Relaxed structures: In4NSb3

In In4NSb3, every In atom was replaced by Al or Ga. Each began in the structure of In4NSb3, and the atoms and the lattice relaxed within its symmetry.

Al4NSb3 (Amm2), unstable to distortion according to a learned potential, relaxed in LDA (VASP) (doubtful: the result may have an error that comes from the set-up or the analysis):
{"group": "Amm2", "cell": {"a": 3.969, "b": 8.246, "c": 11.085}, "sites": [["Al", "2a", 0, 0, 0.545], ["Al", "2a", 0, 0, 0.9963], ["Al", "4e", 0.5, 0.1921, 0.7234], ["N", "2b", 0.5, 0, 0.6254], ["Sb", "2b", 0.5, 0, 0.1434], ["Sb", "4d", 0, 0.2406, 0.3715]]}

Ga4NSb3 (Amm2), unstable to distortion according to a learned potential, relaxed in LDA (VASP) (doubtful: the result may have an error that comes from the set-up or the analysis):
{"group": "Amm2", "cell": {"a": 4.003, "b": 8.14, "c": 11.261}, "sites": [["Ga", "2a", 0, 0, 0.5432], ["Ga", "2a", 0, 0, 0.9932], ["Ga", "4e", 0.5, 0.1993, 0.7292], ["N", "2b", 0.5, 0, 0.6282], ["Sb", "2b", 0.5, 0, 0.1325], ["Sb", "4d", 0, 0.2399, 0.3723]]}

Ga4NSb3 (Amm2), held on the lattice of In4NSb3, relaxed in LDA (VASP) (doubtful: the result may have an error that comes from the set-up or the analysis):
{"group": "Amm2", "cell": {"a": 4.248, "b": 8.674, "c": 12.153}, "sites": [["Ga", "2a", 0, 0, 0.5366], ["Ga", "2a", 0, 0, 0.9984], ["Ga", "4e", 0.5, 0.1895, 0.7305], ["N", "2b", 0.5, 0, 0.6358], ["Sb", "2b", 0.5, 0, 0.1308], ["Sb", "4d", 0, 0.2433, 0.8687]]}
